Relaxed structures: Ni3O4

In Ni3O4, a fraction x of the Ni atoms was replaced by Pd. Every composition used one cell of 7 atoms with 3 of these sites, and the atoms and the lattice relaxed.

Ni3O4 (Cmmm), not the ground state, relaxed in GAM (VASP) (doubtful):
{"group": "Cmmm", "cell": {"a": 6.0, "b": 8.084, "c": 2.939}, "sites": [["Ni", "2a", 0, 0, 0], ["Ni", "4f", 0.25, 0.25, 0.5], ["O", "4h", 0.2103, 0, 0.5], ["O", "4i", 0, 0.2344, 0]]}

Ni3O4 (Cmmm), not the ground state, relaxed in r2SCAN+rVV10 (our DFT code) (doubtful):
{"group": "Cmmm", "cell": {"a": 5.803, "b": 7.853, "c": 2.849}, "sites": [["Ni", "2a", 0, 0, 0], ["Ni", "4f", 0.25, 0.25, 0.5], ["O", "4h", 0.215, 0, 0.5], ["O", "4i", 0, 0.2376, 0]]}

Ni3O4 (Cmmm), not the ground state, relaxed in HSE06 (our DFT code) (doubtful):
{"group": "Cmmm", "cell": {"a": 6.202, "b": 7.312, "c": 2.947}, "sites": [["Ni", "2a", 0, 0, 0], ["Ni", "4f", 0.25, 0.25, 0.5], ["O", "4h", 0.1962, 0, 0.5], ["O", "4i", 0, 0.2492, 0]]}

Ni2PdO4 (Cmmm), spin-polarized, not the ground state, relaxed in PBEsol (our DFT code):
{"group": "Cmmm", "cell": {"a": 5.781, "b": 8.385, "c": 2.992}, "sites": [["Ni", "4f", 0.25, 0.25, 0.5], ["O", "4h", 0.2276, 0, 0.5], ["O", "4i", 0, 0.2362, 0], ["Pd", "2a", 0, 0, 0]]}

Ni2PdO4 (Cmmm), spin-polarized, not the ground state, relaxed in GAM (VASP):
{"group": "Cmmm", "cell": {"a": 6.028, "b": 8.691, "c": 3.066}, "sites": [["Ni", "4f", 0.25, 0.25, 0.5], ["O", "4h", 0.2215, 0, 0.5], ["O", "4i", 0, 0.2322, 0], ["Pd", "2a", 0, 0, 0]]}

Ni2PdO4 (Cmmm), spin-polarized, not the ground state, relaxed in r2SCAN+rVV10 (our DFT code):
{"group": "Cmmm", "cell": {"a": 5.854, "b": 8.43, "c": 2.993}, "sites": [["Ni", "4f", 0.25, 0.25, 0.5], ["O", "4h", 0.2258, 0, 0.5], ["O", "4i", 0, 0.2359, 0], ["Pd", "2a", 0, 0, 0]]}

Ni2PdO4 (Cmmm), spin-polarized, not the ground state, relaxed in HSE06 (our DFT code):
{"group": "Cmmm", "cell": {"a": 5.933, "b": 8.484, "c": 2.986}, "sites": [["Ni", "4f", 0.25, 0.25, 0.5], ["O", "4h", 0.2187, 0, 0.5], ["O", "4i", 0, 0.2324, 0], ["Pd", "2a", 0, 0, 0]]}

Ni2PdO4 (Cmmm), spin-polarized, not the ground state, relaxed in HSE12s (our DFT code):
{"group": "Cmmm", "cell": {"a": 5.921, "b": 8.457, "c": 2.97}, "sites": [["Ni", "4f", 0.25, 0.25, 0.5], ["O", "4h", 0.2173, 0, 0.5], ["O", "4i", 0, 0.2316, 0], ["Pd", "2a", 0, 0, 0]]}

NiPd2O4 (Cmmm), unstable to distortion according to a learned potential, relaxed in PBEsol (our DFT code):
{"group": "Cmmm", "cell": {"a": 6.785, "b": 8.112, "c": 2.907}, "sites": [["Ni", "2a", 0, 0, 0], ["O", "4h", 0.1819, 0, 0.5], ["O", "4i", 0, 0.2305, 0], ["Pd", "4f", 0.25, 0.25, 0.5]]}

NiPd2O4 (Cmmm), unstable to distortion according to a learned potential, relaxed in GAM (VASP):
{"group": "Cmmm", "cell": {"a": 6.853, "b": 8.367, "c": 3.044}, "sites": [["Ni", "2a", 0, 0, 0], ["O", "4h", 0.1827, 0, 0.5], ["O", "4i", 0, 0.2284, 0], ["Pd", "4f", 0.25, 0.25, 0.5]]}

NiPd2O4 (Cmmm), unstable to distortion according to a learned potential, relaxed in r2SCAN+rVV10 (our DFT code):
{"group": "Cmmm", "cell": {"a": 6.726, "b": 8.175, "c": 2.916}, "sites": [["Ni", "2a", 0, 0, 0], ["O", "4h", 0.1841, 0, 0.5], ["O", "4i", 0, 0.2287, 0], ["Pd", "4f", 0.25, 0.25, 0.5]]}

NiPd2O4 (Cmmm), unstable to distortion according to a learned potential, relaxed in HSE06 (our DFT code) (doubtful: it relaxed to a cell whose proportions differ from the given one's by over 8%):
{"group": "Cmmm", "cell": {"a": 6.934, "b": 7.744, "c": 2.984}, "sites": [["Ni", "2a", 0, 0, 0], ["O", "4h", 0.1763, 0, 0.5], ["O", "4i", 0, 0.238, 0], ["Pd", "4f", 0.25, 0.25, 0.5]]}

Pd3O4 (Cmmm), unstable to distortion according to a learned potential, relaxed in PBEsol (our DFT code):
{"group": "Cmmm", "cell": {"a": 6.451, "b": 8.629, "c": 3.078}, "sites": [["O", "4h", 0.2029, 0, 0.5], ["O", "4i", 0, 0.2314, 0], ["Pd", "2a", 0, 0, 0], ["Pd", "4f", 0.25, 0.25, 0.5]]}

Pd3O4 (Cmmm), unstable to distortion according to a learned potential, relaxed in GAM (VASP):
{"group": "Cmmm", "cell": {"a": 6.622, "b": 8.916, "c": 3.18}, "sites": [["O", "4h", 0.2005, 0, 0.5], ["O", "4i", 0, 0.2286, 0], ["Pd", "2a", 0, 0, 0], ["Pd", "4f", 0.25, 0.25, 0.5]]}

Pd3O4 (Cmmm), unstable to distortion according to a learned potential, relaxed in r2SCAN+rVV10 (our DFT code):
{"group": "Cmmm", "cell": {"a": 6.392, "b": 8.698, "c": 3.087}, "sites": [["O", "4h", 0.2057, 0, 0.5], ["O", "4i", 0, 0.2302, 0], ["Pd", "2a", 0, 0, 0], ["Pd", "4f", 0.25, 0.25, 0.5]]}

Pd3O4 (Cmmm), unstable to distortion according to a learned potential, relaxed in HSE06 (our DFT code):
{"group": "Cmmm", "cell": {"a": 6.515, "b": 8.685, "c": 3.053}, "sites": [["O", "4h", 0.1986, 0, 0.5], ["O", "4i", 0, 0.2284, 0], ["Pd", "2a", 0, 0, 0], ["Pd", "4f", 0.25, 0.25, 0.5]]}

Pd3O4 (Cmmm), unstable to distortion according to a learned potential, relaxed in HSE12s (our DFT code):
{"group": "Cmmm", "cell": {"a": 6.549, "b": 8.569, "c": 3.035}, "sites": [["O", "4h", 0.196, 0, 0.5], ["O", "4i", 0, 0.2297, 0], ["Pd", "2a", 0, 0, 0], ["Pd", "4f", 0.25, 0.25, 0.5]]}
